Relaxed structures: CuO2F2

The amount of Sn in CuO2F2 was varied, by putting it in place of one Cu atom in cells of 35 and 20 atoms. In each cell the atoms and the lattice relaxed.

CuO2F2 (C2/m), spin-polarized, relaxed in rVV10 (doubtful):
{"group": "C2/m", "cell": {"a": 6.232, "b": 2.963, "c": 7.485, "beta": 92.64}, "sites": [["Cu", "2a", 0, 0, 0], ["F", "4i", 0.1398, 0.5, 0.1291], ["O", "4i", 0.0564, 0, 0.5692]]}

CuO2F2 (C2/m), spin-polarized, relaxed in r2SCAN+D3(BJ)-ATM:
{"group": "C2/m", "cell": {"a": 6.075, "b": 2.915, "c": 7.729, "beta": 93.46}, "sites": [["Cu", "2a", 0, 0, 0], ["F", "4i", 0.145, 0.5, 0.1215], ["O", "4i", 0.051, 0, 0.5693]]}

CuO2F2 (C2/m), spin-polarized, relaxed in HSE06+D3(BJ):
{"group": "C2/m", "cell": {"a": 6.169, "b": 2.927, "c": 7.993, "beta": 94.51}, "sites": [["Cu", "2a", 0, 0, 0], ["F", "4i", 0.1462, 0.5, 0.1164], ["O", "4i", 0.0497, 0, 0.5669]]}

Sn substituting for Cu in CuO2F2 (C2/m), 25% Sn, spin-polarized, relaxed in r2SCAN+D3(BJ):
{"group": "C2/m", "cell": {"a": 14.799, "b": 6.416, "c": 6.491, "beta": 107.67}, "sites": [["Cu", "2b", 0, 0.5, 0], ["Cu", "4h", 0, 0.2629, 0.5], ["F", "4i", 0.013, 0.5, 0.31], ["F", "4i", 0.0181, 0, 0.3242], ["F", "8j", 0.0922, 0.2246, 0.0324], ["O", "4i", 0.2185, 0.5, 0.888], ["O", "4i", 0.2457, 0, 0.9188], ["O", "8j", 0.2075, 0.2442, 0.4788], ["Sn", "2a", 0, 0, 0]]}

Sn substituting for Cu in CuO2F2 (C2/m), 25% Sn, spin-polarized, relaxed in rVV10:
{"group": "C2/m", "cell": {"a": 14.368, "b": 6.515, "c": 6.661, "beta": 104.71}, "sites": [["Cu", "2b", 0, 0.5, 0], ["Cu", "4h", 0, 0.2631, 0.5], ["F", "4i", 0.0001, 0.5, 0.3022], ["F", "4i", 0.003, 0, 0.689], ["F", "8j", 0.0959, 0.2261, 0.0568], ["O", "4i", 0.218, 0.5, 0.8923], ["O", "4i", 0.2439, 0, 0.9207], ["O", "8j", 0.2067, 0.2301, 0.4746], ["Sn", "2a", 0, 0, 0]]}

Sn substituting for Cu in CuO2F2 (C2/m), 25% Sn, spin-polarized, relaxed in r2SCAN+D3(BJ)-ATM:
{"group": "C2/m", "cell": {"a": 14.852, "b": 6.419, "c": 6.493, "beta": 106.99}, "sites": [["Cu", "2b", 0, 0.5, 0], ["Cu", "4h", 0, 0.2629, 0.5], ["F", "4i", 0.0127, 0.5, 0.3094], ["F", "4i", 0.0177, 0, 0.3235], ["F", "8j", 0.0916, 0.2246, 0.0304], ["O", "4i", 0.2185, 0.5, 0.8866], ["O", "4i", 0.2466, 0, 0.921], ["O", "8j", 0.2077, 0.2435, 0.475], ["Sn", "2a", 0, 0, 0]]}

Sn substituting for Cu in CuO2F2 (C2/m), 25% Sn, spin-polarized, relaxed in HSE06+D3(BJ):
{"group": "C2/m", "cell": {"a": 15.485, "b": 6.445, "c": 6.611, "beta": 105.84}, "sites": [["Cu", "2b", 0, 0.5, 0], ["Cu", "4h", 0, 0.2668, 0.5], ["F", "4i", 0.0071, 0.5, 0.2868], ["F", "4i", 0.0096, 0, 0.307], ["F", "8j", 0.0863, 0.2295, 0.0397], ["O", "4i", 0.2221, 0.5, 0.8973], ["O", "4i", 0.2424, 0, 0.9189], ["O", "8j", 0.2102, 0.2466, 0.4811], ["Sn", "2a", 0, 0, 0]]}
